Relaxed structures: Ta2PdS6

One point defect at a time was put into Ta2PdS6: S vacancy (site 2 of 3); Pd-on-Ta antisite. The perfect cell has 27 atoms. Its lattice was held, and the atoms relaxed.

A neutral S vacancy (site 2 of 3) in Ta2PdS6 (C2/m), 27-atom cell, relaxed in PBE+D3(BJ) (VASP):
26
Lattice="5.789 -4.8706 0.085 5.789 4.8706 0.085 -4.2609 0 8.8726" pbc="T T T"
S 2.027 -0.004 1.141
S 7.816 -1.619 1.226
S 7.862 1.624 1.27
S 4.875 -1.604 2.242
S -0.914 -0.02 2.157
S 4.899 1.624 2.276
Ta 0.889 1.624 2.603
Ta 0.919 -1.632 2.657
Ta 6.708 0.008 2.742
S 2.028 -3.247 4.18
S 2.029 0.034 4.167
S 2.029 3.213 4.167
S 5.304 -3.247 4.889
S 5.215 0.053 4.92
S 5.215 3.194 4.92
Ta 0.558 -0.092 6.247
Ta 6.347 -1.532 6.332
Ta 6.429 1.624 6.445
S 2.448 -1.521 6.808
S 2.448 4.768 6.808
S -0.345 1.624 7.747
S -0.531 -1.642 7.809
S 5.258 0.018 7.894
Pd 1.517 -1.558 8.948
Pd 1.595 1.624 8.948
Pd 1.517 4.805 8.948
